Relaxed structures: MnFe2Co4Ni5

In MnFe2Co4Ni5, every Co atom was replaced by Pd, Ir or Pt. Each began in the structure of MnFe2Co4Ni5, and the atoms and the lattice relaxed within its symmetry.

MnFe2Ir4Ni5 (Pmmm), held on the lattice of MnFe2Co4Ni5, spin-polarized, relaxed in PBEsol:
{"group": "Pmmm", "cell": {"a": 3.494, "b": 3.496, "c": 10.375}, "sites": [["Fe", "2q", 0, 0, 0.1626], ["Ir", "1e", 0, 0.5, 0], ["Ir", "1h", 0.5, 0.5, 0.5], ["Ir", "2s", 0.5, 0, 0.3232], ["Mn", "1c", 0, 0, 0.5], ["Ni", "1b", 0.5, 0, 0], ["Ni", "2r", 0, 0.5, 0.3275], ["Ni", "2t", 0.5, 0.5, 0.1608]]}
